Relaxed structures: MgS

Biaxial strain was applied to MgS in the (0001) plane. Positive strain is tensile. The atoms and the rest of the lattice relaxed, so that the only stress is the imposed one.

MgS (P63mc), -1.6% biaxial strain in the (0001) plane, relaxed in PBEsol (VASP):
{"group": "P6_3mc", "cell": {"a": 3.961, "c": 6.529}, "sites": [["Mg", "2b", "1/3", "2/3", 0.0002], ["S", "2b", "1/3", "2/3", 0.3748]]}

MgS (P63mc), -0.8% biaxial strain in the (0001) plane, relaxed in PBEsol (VASP):
{"group": "P6_3mc", "cell": {"a": 3.994, "c": 6.475}, "sites": [["Mg", "2b", "1/3", "2/3", 0.9983], ["S", "2b", "1/3", "2/3", 0.3767]]}

MgS (P63mc), +0.8% biaxial strain in the (0001) plane, relaxed in PBEsol (VASP):
{"group": "P6_3mc", "cell": {"a": 4.058, "c": 6.359}, "sites": [["Mg", "2b", "1/3", "2/3", 0.9944], ["S", "2b", "1/3", "2/3", 0.3806]]}

MgS (P63mc), +1.6% biaxial strain in the (0001) plane, relaxed in PBEsol (VASP):
{"group": "P6_3mc", "cell": {"a": 4.09, "c": 6.294}, "sites": [["Mg", "2b", "1/3", "2/3", 0.9922], ["S", "2b", "1/3", "2/3", 0.3828]]}

MgS (P63mc), +1.6% biaxial strain in the (0001) plane, other dimensions held, relaxed in PBEsol (VASP):
{"group": "P6_3mc", "cell": {"a": 4.09, "c": 6.418}, "sites": [["Mg", "2b", "1/3", "2/3", 0.9948], ["S", "2b", "1/3", "2/3", 0.3802]]}
